Relaxed structures: LaYO2

In LaYO2, a fraction x of the Y atoms was replaced by Sc. Every composition used one cell of 12 atoms with 3 of these sites, and the atoms and the lattice relaxed.

LaYO2 (R-3m), relaxed in r2SCAN (VASP):
{"group": "R-3m", "cell": {"a": 3.853, "c": 19.493}, "sites": [["La", "3a", 0, 0, 0], ["O", "6c", 0, 0, 0.3886], ["Y", "3b", 0, 0, 0.5]]}

La3Y2ScO6 (C2/m), relaxed in PBEsol (VASP):
{"group": "C2/m", "cell": {"a": 6.6, "b": 11.421, "c": 6.698, "beta": 109.18}, "sites": [["La", "2a", 0, 0, 0], ["La", "4g", 0, 0.3344, 0], ["O", "4i", 0.1054, 0.5, 0.8184], ["O", "8j", 0.1132, 0.1663, 0.8382], ["Sc", "2d", 0, 0.5, 0.5], ["Y", "4h", 0, 0.1667, 0.5]]}

La3YSc2O6 (C2/m), relaxed in PBEsol (VASP):
{"group": "C2/m", "cell": {"a": 6.591, "b": 11.405, "c": 6.585, "beta": 109.48}, "sites": [["La", "2a", 0, 0, 0], ["La", "4g", 0, 0.3321, 0], ["O", "4i", 0.1149, 0.5, 0.8424], ["O", "8j", 0.1071, 0.1671, 0.8222], ["Sc", "4h", 0, 0.1668, 0.5], ["Y", "2d", 0, 0.5, 0.5]]}

LaScO2 (C2/m), relaxed in r2SCAN (VASP):
{"group": "C2/m", "cell": {"a": 6.64, "b": 3.833, "c": 6.526, "beta": 109.83}, "sites": [["La", "2a", 0, 0, 0], ["O", "4i", 0.1087, 0.5, 0.8262], ["Sc", "2d", 0, 0.5, 0.5]]}

LaScO2 (started in C2/m), relaxed in PBEsol (VASP):
{"group": "R-3m", "cell": {"a": 3.801, "c": 18.249}, "sites": [["La", "3a", 0, 0, 0], ["O", "6c", 0, 0, 0.3912], ["Sc", "3b", 0, 0, 0.5]]}
